Relaxed structures: VCu2

In VCu2, every Cu atom was replaced by Ni, Pd, Ag or Pt. Each began in the structure of VCu2, and the atoms and the lattice relaxed within its symmetry.

VPd2 (Cmcm), spin-polarized, relaxed in r2SCAN:
{"group": "Cmcm", "cell": {"a": 8.255, "b": 4.666, "c": 4.452}, "sites": [["Pd", "8g", 0.1627, 0.3171, 0.25], ["V", "4c", 0, 0.1921, 0.75]]}

VPd2 (Cmcm), spin-polarized, relaxed in HSE06 (doubtful):
{"group": "Cmcm", "cell": {"a": 8.54, "b": 4.695, "c": 4.517}, "sites": [["Pd", "8g", 0.1612, 0.3136, 0.25], ["V", "4c", 0, 0.2028, 0.75]]}

VAg2 (Cmcm), spin-polarized, not the ground state, relaxed in r2SCAN (doubtful):
{"group": "Cmcm", "cell": {"a": 8.698, "b": 4.929, "c": 4.695}, "sites": [["Ag", "8g", 0.1645, 0.3254, 0.25], ["V", "4c", 0, 0.1663, 0.75]]}

VPt2 (Cmcm), relaxed in PBEsol:
{"group": "Cmcm", "cell": {"a": 8.2, "b": 4.713, "c": 4.418}, "sites": [["Pt", "8g", 0.163, 0.3204, 0.25], ["V", "4c", 0, 0.1858, 0.75]]}

VPd2 (Cmcm), held on the lattice of VCu2, relaxed in PBEsol:
{"group": "Cmcm", "cell": {"a": 7.575, "b": 4.52, "c": 4.178}, "sites": [["Pd", "8g", 0.1656, 0.3291, 0.75], ["V", "4c", 0, 0.1716, 0.25]]}

VPd2 (Cmcm), held on the lattice of VCu2, relaxed in r2SCAN:
{"group": "Cmcm", "cell": {"a": 7.601, "b": 4.547, "c": 4.198}, "sites": [["Pd", "8g", 0.1658, 0.3294, 0.75], ["V", "4c", 0, 0.1716, 0.25]]}

VPd2 (Cmcm), held on the lattice of VCu2, relaxed in HSE06:
{"group": "Cmcm", "cell": {"a": 7.613, "b": 4.606, "c": 4.208}, "sites": [["Pd", "8g", 0.1663, 0.3298, 0.75], ["V", "4c", 0, 0.1733, 0.25]]}
